Relaxed structures from a DFT study of Ca on Ge's site in GeSi (F-43m)

They can include metastable forms and reference structures, such as a clean host or a free molecule. Learned potentials proposed many of the starting structures, and made any amorphous part.

A periodic cell (CaGe26Si27, charge -2), relaxed in DD-RSH-CAM:
54
Lattice="-8.3202 0 8.3202 0 8.3202 8.3202 -8.3202 8.3202 0" pbc="T T T"
Ge -5.524 2.809 2.726
Ge -2.763 0.07 2.756
Ge -8.254 5.501 2.775
Si -4.135 4.217 4.113
Si -6.903 7 4.087
Si -9.655 9.773 4.113
Ge -2.751 2.808 5.505
Ge -5.527 5.596 5.51
Ge -8.312 8.335 5.508
Si -6.905 4.184 6.887
Si -9.699 6.95 6.905
Si -4.104 6.993 6.89
Si -12.478 9.743 6.886
Si -6.903 9.731 6.891
Si -9.639 12.518 6.861
Ge -2.79 5.487 8.243
Ge -5.584 2.732 8.302
Ge -8.303 5.551 8.291
Ge -11.096 8.339 8.279
Ge -5.521 8.332 8.299
Ge -8.303 11.102 8.287
Ca -8.93 15.901 8.901
Si -15.427 9.632 9.473
Si -4.124 9.768 9.641
Si -6.884 12.526 9.62
Si -9.706 4.18 9.688
Si -6.913 6.945 9.687
Si -12.516 6.983 9.671
Si -9.691 9.709 9.677
Si -12.499 12.438 9.666
Si -10.594 14.346 10.583
Ge -8.243 2.775 11.009
Ge -13.918 8.453 10.983
Ge -11.074 5.621 11.052
Ge -8.291 8.337 11.079
Ge -11.09 11.064 11.075
Ge -13.841 13.864 11.071
Si -15.263 12.502 12.43
Si -9.689 6.981 12.493
Si -12.473 9.676 12.46
Si -6.902 9.748 12.458
Si -9.69 12.455 12.476
Si -12.465 15.292 12.456
Ge -13.835 11.127 13.821
Ge -16.545 13.926 13.843
Ge -11.085 13.869 13.841
Ge -5.555 8.32 13.857
Ge -10.998 8.447 13.903
Ge -8.322 11.068 13.874
Si -12.449 12.504 15.253
Si -15.327 15.426 15.294
Si -9.484 9.639 15.393
Ge -11.02 11.091 16.541
Ge -13.87 13.935 16.522
